Relaxed structures: Tl2SnTe5

In Tl2SnTe5, one Te atom in 20 (site 2 of 4) was replaced by As or Bi. All runs used one cell of 32 atoms, in which the atoms and the lattice relaxed.

Tl2SnTe5 (Fmmm), relaxed in vdW-DF3-opt2 (Quantum ESPRESSO) (doubtful: the k-mesh, or the interpolation on it, may be too coarse):
{"group": "Fmmm", "cell": {"a": 11.766, "b": 11.862, "c": 15.225}, "sites": [["Sn", "8i", 0, 0, 0.2485], ["Te", "4a", 0, 0, 0], ["Te", "4b", 0, 0, 0.5], ["Te", "16m", 0, 0.1876, 0.1338], ["Te", "16n", 0.1882, 0, 0.3634], ["Tl", "8e", 0.25, 0.25, 0], ["Tl", "8f", 0.25, 0.25, 0.25]]}

As substituting for Te (site 2 of 4) in Tl2SnTe5 (Fmmm), 1 in 20, relaxed in PBEsol (our DFT code) (doubtful: the k-mesh, or the interpolation on it, may be too coarse):
32
Lattice="4.0899 4.0892 -7.4481 4.0899 4.0892 7.4481 8.2422 -8.2408 0" pbc="T T T"
Te 5.721 1.599 -5.506
Te 10.754 -1.61 -5.415
Sn 8.241 -4.122 -3.745
Tl 8.228 0.007 -3.749
Sn 4.192 0.07 -3.65
Tl 4.126 4.103 -3.749
Te 6.686 2.564 -2.095
Te 9.797 -2.566 -2.013
Te 13.877 -1.627 -2.007
Te 10.74 1.517 -2.008
Te 5.614 -1.533 -1.815
Te 2.585 1.491 -1.817
Te 8.219 -4.143 -0.007
As 3.774 -0.347 -0.007
Te 12.287 -0.076 -0.007
Tl 8.168 -0.039 -0.007
Tl 4.078 4.041 -0.007
Tl 12.266 4.036 -0.007
Te 8.202 4.079 -0.007
Tl 8.153 8.139 -0.007
Te 5.614 -1.533 1.801
Te 2.585 1.491 1.802
Te 9.797 -2.566 1.999
Te 13.877 -1.627 1.993
Te 10.74 1.517 1.993
Te 6.686 2.564 2.081
Sn 4.192 0.07 3.635
Sn 8.241 -4.122 3.731
Tl 8.228 0.007 3.734
Tl 4.126 4.103 3.734
Te 10.754 -1.61 5.4
Te 5.721 1.599 5.491

As substituting for Te (site 2 of 4) in Tl2SnTe5 (Fmmm), 1 in 20, relaxed in vdW-DF3-opt2 (Quantum ESPRESSO) (doubtful: the k-mesh, or the interpolation on it, may be too coarse):
32
Lattice="4.1531 4.1529 -7.5453 4.1531 4.1529 7.5453 8.375 -8.3746 0" pbc="T T T"
Te 10.952 -1.61 -5.491
Te 5.771 1.583 -5.537
Sn 8.373 -4.19 -3.791
Tl 8.357 -0.004 -3.792
Tl 4.185 4.17 -3.793
Sn 4.23 0.041 -3.703
Te 9.941 -2.621 -2.06
Te 6.795 2.606 -2.117
Te 14.084 -1.63 -2.044
Te 10.932 1.521 -2.046
Te 5.687 -1.538 -1.859
Te 2.651 1.498 -1.86
Te 8.364 -4.196 -0.007
As 3.86 -0.329 -0.007
Te 12.498 -0.064 -0.007
Tl 8.313 -0.043 -0.007
Tl 4.141 4.126 -0.007
Te 8.329 4.14 -0.007
Tl 12.448 4.092 -0.007
Tl 8.279 8.264 -0.007
Te 5.687 -1.538 1.844
Te 2.651 1.498 1.845
Te 9.941 -2.621 2.045
Te 14.084 -1.63 2.029
Te 10.932 1.521 2.031
Te 6.795 2.606 2.102
Sn 4.23 0.041 3.688
Sn 8.373 -4.19 3.776
Tl 8.357 -0.004 3.778
Tl 4.185 4.17 3.778
Te 10.952 -1.61 5.476
Te 5.771 1.583 5.523

Bi substituting for Te (site 2 of 4) in Tl2SnTe5 (Fmmm), 1 in 20, relaxed in PBEsol (our DFT code) (doubtful: the k-mesh, or the interpolation on it, may be too coarse):
32
Lattice="4.1075 4.1072 -7.5319 4.1075 4.1072 7.5319 8.2745 -8.2739 0" pbc="T T T"
Te 10.831 -1.565 -5.451
Te 5.709 1.587 -5.544
Sn 8.287 -4.106 -3.785
Tl 8.25 0.025 -3.773
Tl 4.144 4.129 -3.772
Sn 4.181 0.06 -3.701
Te 6.699 2.582 -2.083
Te 9.838 -2.555 -2.046
Te 5.709 -1.563 -1.963
Te 13.916 -1.614 -2.002
Te 10.779 1.523 -2.003
Te 2.557 1.588 -1.963
Tl 12.332 -4.199 0.011
Te 8.278 -4.116 0.011
Bi 3.635 -0.486 0.011
Tl 8.192 -0.052 0.011
Te 12.304 -0.088 0.011
Tl 16.276 -0.024 0.011
Tl 12.381 3.879 0.011
Te 8.22 4.103 0.011
Te 5.709 -1.563 1.985
Te 13.916 -1.614 2.024
Te 10.779 1.523 2.024
Te 2.557 1.588 1.985
Te 9.838 -2.555 2.067
Te 6.699 2.582 2.105
Sn 4.181 0.06 3.722
Sn 8.287 -4.106 3.806
Tl 8.25 0.025 3.794
Tl 4.144 4.129 3.793
Te 10.831 -1.565 5.473
Te 5.709 1.587 5.565

Bi substituting for Te (site 2 of 4) in Tl2SnTe5 (Fmmm), 1 in 20, relaxed in vdW-DF3-opt2 (Quantum ESPRESSO) (doubtful: the k-mesh, or the interpolation on it, may be too coarse):
32
Lattice="4.1715 4.1713 -7.6272 4.1715 4.1713 7.6272 8.3921 -8.3917 0" pbc="T T T"
Te 5.776 1.598 -5.602
Te 11.004 -1.565 -5.515
Sn 8.406 -4.164 -3.827
Tl 8.374 0.036 -3.821
Sn 4.238 0.057 -3.752
Tl 4.214 4.195 -3.821
Te 9.962 -2.607 -2.074
Te 6.816 2.639 -2.103
Te 5.773 -1.559 -1.985
Te 14.109 -1.607 -2.041
Te 10.963 1.54 -2.042
Te 2.621 1.592 -1.987
Te 8.397 -4.172 0.011
Bi 3.672 -0.507 0.011
Te 12.5 -0.071 0.011
Tl 8.303 -0.029 0.011
Tl 16.497 0 0.011
Tl 12.571 3.927 0.011
Tl 4.137 4.125 0.011
Te 8.353 4.175 0.011
Te 5.773 -1.559 2.006
Te 2.621 1.592 2.009
Te 9.962 -2.607 2.095
Te 14.109 -1.607 2.063
Te 10.963 1.54 2.063
Te 6.816 2.639 2.125
Sn 8.406 -4.164 3.849
Tl 8.374 0.036 3.843
Sn 4.238 0.057 3.774
Tl 4.214 4.195 3.843
Te 11.004 -1.565 5.536
Te 5.776 1.598 5.623
